Relaxed structures: MnFe3

Shear strain was applied to MnFe3 between [001] and [010]. The strain is the decrease of the right angle between them, in hundredths of a radian. Indices refer to the conventional cell of the ordered crystal (P2/m). On the cubic axes of the simpler crystal in which Mn and Fe aren't told apart, [001] is of the type <311> and [010] is of the type <110>. Only the atoms relaxed in the strained cells.

MnFe3 (P2/m), +1.12% shear strain between [001] and [010], spin-polarized, relaxed in PBEsol (VASP):
{"group": "P-1", "cell": {"a": 2.389, "b": 3.942, "c": 4.625, "alpha": 89.36, "beta": 80.09, "gamma": 89.89}, "sites": [["Fe", "1f", 0.5, 0, 0.5], ["Fe", "2i", 0.2524, 0.5, 0.2487], ["Mn", "1a", 0, 0, 0]]}

MnFe3 (P2/m), +2.25% shear strain between [001] and [010], spin-polarized, relaxed in PBEsol (VASP):
{"group": "P-1", "cell": {"a": 2.389, "b": 3.943, "c": 4.625, "alpha": 88.71, "beta": 80.09, "gamma": 89.78}, "sites": [["Fe", "1f", 0.5, 0, 0.5], ["Fe", "2i", 0.2524, 0.5001, 0.2487], ["Mn", "1a", 0, 0, 0]]}

MnFe3 (P2/m), +3.38% shear strain between [001] and [010], spin-polarized, relaxed in PBEsol (VASP):
{"group": "P-1", "cell": {"a": 2.389, "b": 3.943, "c": 4.625, "alpha": 88.06, "beta": 80.09, "gamma": 89.67}, "sites": [["Fe", "1f", 0.5, 0, 0.5], ["Fe", "2i", 0.2524, 0.5001, 0.2487], ["Mn", "1a", 0, 0, 0]]}
